Ba3Mg2HgB3O9F3 (R3)

Ba3Mg2HgB3O9F3 was modelled from BaZnBO3F (P-6) by replacing 66.7% of the Zn by Mg in an ordered pattern, then replacing Zn by Hg.

The geometry is from PBE (Quantum ESPRESSO, 45 Ry cutoff) under symmetry constraints. Single-point runs followed with the hybrid HSE06@PBE (GPAW). Values from the machine-learned potential SevenNet-0 follow a separate relaxation.

Computing times, on virtual CPUs of a shared server
Method | k-points | One run
PBE (Quantum ESPRESSO) | 3×3×3 | 3.1 min on 4 CPUs
r2SCAN+rVV10 (VASP) | 3×3×3 | not given
HSE06@PBE (GPAW) | 2×2×2 | not given
SevenNet-0 | n/a | under 1 s on 1 CPU
One run is the wall time to compute the 21-atom cell from scratch, at fixed geometry with those k-points, plus any analysis of its bands, orbitals and charges, which differs between methods.

Spin-orbit coupling is left out of the properties listed below, though the crystal holds Hg. In PBE, the valence edge lies off the points of symmetry and was only roughly located, which at times puts the hole mass 10% or more off.

Band gap (eV): PBE gives 2.73, HSE06@PBE gives 4.38
Formation energy (eV/atom): PBE gives −2.703, SevenNet-0 gives −2.729
Volume per atom (Å³): PBE gives 14.66, SevenNet-0 gives 14.70
Bulk modulus (GPa): SevenNet-0 gives 70
Harmonic-mean electron mass (m_e): PBE gives 0.787
Harmonic-mean hole mass (m_e): PBE gives 2.76

In PBE the gap is indirect; the valence edge is mainly O p.

At 0 K, SevenNet-0 finds no imaginary vibration at the zone centre.

{"space_group": "R3 (No. 146, hexagonal axes)", "abc_angstrom": [9.047, 9.047, 13.026], "angles": [90, 90, 120], "sites": [["B", "9b", 0.3325, 0.322, 0.3333], ["O", "9b", 0.1594, 0.2569, 0.3223], ["O", "9b", 0.3865, 0.2205, 0.0037], ["O", "9b", 0.148, 0.2613, 0.0077], ["F", "3a", 0, 0, 0.1657], ["F", "3a", 0, 0, 0.4749], ["F", "3a", 0, 0, 0.8581], ["Mg", "3a", 0, 0, 0.3223], ["Hg", "3a", 0, 0, 0.6669], ["Mg", "3a", 0, 0, 0.0101], ["Ba", "9b", 0.0006, 0.3407, 0.1671]]}